Cd2SnPbGe2P2As2 (P1)

Cd2SnPbGe2P2As2 was built from CdSnGePAs (P1) by replacing 50% of the Sn by Pb in an ordered pattern.

r2SCAN: meta-GGA DFT (our DFT code), gave the structure
PBEsol: plane-wave DFT (our DFT code), relaxed for itself
PET-OMAD-S: machine-learned potential, relaxed for itself

Computing times, on virtual CPUs of a shared AMD EPYC server
Method | k-points | One run
r2SCAN (our DFT code) | 5×5×5 | 3.5 min on 1 CPU
PBEsol (our DFT code) | 5×5×5 | 2.2 min on 1 CPU
r2SCAN+SOC (our DFT code) | 5×5×5 | 2.1 min on 8 CPUs
HSE06 (our DFT code) | 5×5×5 | 2.5 min on 6 CPUs
PET-OMAD-S | n/a | under 1 s on 1 CPU
One run is the wall time to compute the 10-atom cell from scratch, at fixed geometry with those k-points, plus any analysis of its bands, orbitals and charges, which differs between methods.

The formation energy's elemental references include orthorhombic P. The density of states is a broadened average over interpolated bands, and can be 20% or more from the value at the Fermi level itself.

The crystal is triclinic (P1). Its primitive cell in extended XYZ format, in Å:
10
Lattice="-3.7917 -5.1295 -0.0326 4.0529 -5.1459 -0.0403 -0.1658 2.6308 6.1063" pbc="T T T"
P -0.908 -4.285 4.355
P 3.021 -4.251 4.368
Ge 0.911 -0.587 4.376
Ge 1.034 -5.732 4.352
As 1.154 -6.591 2.052
As 1.028 -1.478 2.076
Cd -3.718 -5.097 0.016
Cd 0.292 -2.624 5.965
Pb -0.955 -3.366 1.801
Sn 3.003 -3.235 1.961

Property | r2SCAN | PBEsol | PET-OMAD-S
Formation energy (eV/atom) | −0.035 | 0.022 | 0.008
Volume per atom (Å³) | 24.53 | 23.89 | 23.83
Bulk modulus (GPa) | n/a | 55 | 53
Density of states within 0.4 eV of E_F (states/eV per atom) | 0.09 | 0.15 | n/a
Shear modulus (GPa) | n/a | 23 | 22
Debye temperature from elasticity (K) | n/a | 221 | 217

It has no band gap in r2SCAN. VdW-DF2 in the program VASP disagrees on the volume per atom, giving 28.46 Å³.

At 0 K, r2SCAN finds no imaginary vibration at the zone centre. Its r2SCAN energy of mixing from CdSnGePAs and CdPbGePAs in the P1 structure is +3 meV/atom.